Computed properties of Hg2Zn2Se3Te (Pm)

Hg2Zn2Se3Te was modelled from Cd2Zn2Se3Te (Pm; itself made from CdSe by substitution) by replacing Cd by Hg.

Structure relaxed by r2SCAN in our DFT code. Also run on that structure: the hybrid HSE06 (VASP). Relaxed separately: PBEsol (our DFT code) and the machine-learned potential PET-OMAD-S.

Computing times, on virtual CPUs of a shared AMD EPYC server
Method | k-points | One run
r2SCAN (our DFT code) | 4×6×4 | 1.7 min on 1 CPU
PBEsol (our DFT code) | 4×6×4 | 78 s on 1 CPU
mBJ (VASP) | 4×6×4 | not given
B1WC (VASP) | 2×3×2 | not given
HSE06 (VASP) | 2×3×2 | not given
PET-OMAD-S | n/a | under 1 s on 1 CPU
One run is the wall time to compute the 8-atom cell from scratch, at fixed geometry with those k-points, plus any analysis of its bands, orbitals and charges, which differs between methods.

Spin-orbit coupling is left out of the properties listed below, though the crystal holds Hg and Te.

data_Hg2Zn2Se3Te
_symmetry_space_group_name_H-M 'Pm'
_symmetry_Int_Tables_number 6
_cell_length_a 7.013
_cell_length_b 4.254
_cell_length_c 7.355
_cell_angle_alpha 90
_cell_angle_beta 90.01
_cell_angle_gamma 90
loop_
_atom_site_label
_atom_site_fract_x
_atom_site_fract_y
_atom_site_fract_z
Zn1 0.9966 0 0.6516
Zn2 0.9936 0.5 0.18
Se1 0.6479 0 0.6611
Se2 0.1056 0 0.3309
Se3 0.6437 0.5 0.1737
Hg1 0.5108 0.5 0.8347
Hg2 0.4851 0 0.3336
Te1 0.1134 0.5 0.8344

Property | Method and value
Band gap (eV) | r2SCAN gives 0.22, HSE06 gives 0.75, PBEsol gives 0.00
Formation energy (eV/atom) | r2SCAN gives −0.471, PBEsol gives −0.362, PET-OMAD-S gives −0.365
Volume per atom (Å³) | r2SCAN gives 27.43, PBEsol gives 26.84, PET-OMAD-S gives 26.83
Bulk modulus (GPa) | PBEsol gives 53, PET-OMAD-S gives 52
Shear modulus (GPa) | PBEsol gives 18, PET-OMAD-S gives 18
Debye temperature from elasticity (K) | PBEsol gives 182, PET-OMAD-S gives 179

The r2SCAN gap is so narrow that the bands may be crossed or inverted. mBEEF in the program VASP has no result, as its relaxation didn't settle in 14 steps.

At 0 K, r2SCAN finds no imaginary vibration at the zone centre.